Relaxed structures: MnSn4Te5

In MnSn4Te5, a fraction x of the Te atoms was replaced by Se. Every composition used one cell of 10 atoms with 5 of these sites, and the atoms and the lattice relaxed.

MnSn4Te4Se (I4), spin-polarized, relaxed in PBEsol (VASP):
{"group": "I4", "cell": {"a": 9.594, "c": 6.27}, "sites": [["Mn", "2a", 0, 0, 0.9693], ["Se", "2a", 0, 0, 0.5653], ["Sn", "8c", 0.0917, 0.2909, 0.5403], ["Te", "8c", 0.0896, 0.2789, 0.0445]]}

MnSn4Te2Se3 (Cm), spin-polarized, relaxed in PBEsol (VASP):
{"group": "Cm", "cell": {"a": 13.352, "b": 5.991, "c": 9.409, "beta": 134.6}, "sites": [["Mn", "2a", 0.4598, 0.5, 0.9847], ["Se", "2a", 0.1915, 0.5, 0.8266], ["Se", "2a", 0.2338, 0, 0.1763], ["Se", "2a", 0.3623, 0.5, 0.621], ["Sn", "2a", 0.0733, 0.5, 0.4217], ["Sn", "2a", 0.1575, 0, 0.8062], ["Sn", "2a", 0.2605, 0.5, 0.1969], ["Sn", "2a", 0.3701, 0, 0.5965], ["Te", "2a", 0.0604, 0, 0.3739], ["Te", "2a", 0.4569, 0, 0.9963]]}

MnSn4TeSe4 (I4/m), spin-polarized, relaxed in PBEsol (VASP):
{"group": "I4/m", "cell": {"a": 9.363, "c": 5.9}, "sites": [["Mn", "2a", 0, 0, 0], ["Se", "8h", 0.0995, 0.2726, 0], ["Sn", "8h", 0.1062, 0.3084, 0.5], ["Te", "2b", 0, 0, 0.5]]}

MnSn4Se5 (I4), spin-polarized, relaxed in PBEsol (VASP):
{"group": "I4", "cell": {"a": 9.21, "c": 5.909}, "sites": [["Mn", "2a", 0, 0, 0.9998], ["Se", "2a", 0, 0, 0.5568], ["Se", "8c", 0.0946, 0.274, 0.0421], ["Sn", "8c", 0.1003, 0.2984, 0.5372]]}
